Crystal record: TaW3S6Te2 (P3m1)

The starting structure is that of WS2 (P6_3/mmc), with 1/4 of the S replaced by Te and 1/4 of the W replaced by Ta in one ordered arrangement.

The DFT code relaxed the cell in PBE+D3(BJ), with the DFT code's soft PAW datasets, plane waves to 420 eV, Gaussian smearing of 0.1 eV.

Computing times, on virtual CPUs of a shared Intel Xeon (Granite Rapids) server
Method | k-points | One run
PBE+D3(BJ) | 11×11×1 | 1.9 min on 1 CPU
r2SCAN | 11×11×1 | 73 s on 1 CPU
One run is the wall time to compute the 12-atom cell from scratch, at fixed geometry with those k-points, plus any analysis of its bands, orbitals and charges, which differs between methods.

The density of states is a broadened average over interpolated bands, and can be 20% or more from the value at the Fermi level itself. The orbitals' densities at the program's own Fermi level add up to more than the PBE+D3(BJ) density of states. Two such values in three are over 10% too low, and some by half. The formation energy's elemental references include the S8 molecule.

The crystal is trigonal (P3m1). Its primitive cell in POSCAR format:
TaW3S6Te2
1.0
2.7979 0 -1.6154
-2.7979 0 -1.6154
0 25.288 0
S Te Ta W
6 2 1 3
Direct
0.6667 0.3333 0.3124
0.6667 0.3333 0.4348
0.3333 0.6667 0.1997
0.6667 0.3333 0.8078
0.6667 0.3333 0.9303
0.3333 0.6667 0.6935
0.3333 0.6667 0.0514
0.3333 0.6667 0.5558
0.6667 0.3333 0.1381
0.3333 0.6667 0.3736
0.6667 0.3333 0.6335
0.3333 0.6667 0.8691

Property | PBE+D3(BJ)
Formation energy (eV/atom) | −0.734
Volume per atom (Å³) | 19.05
Density of states within 0.4 eV of E_F (states/eV per atom) | 0.24

It has no band gap in PBE+D3(BJ), and the states at the Fermi level are mainly Ta d and Te p.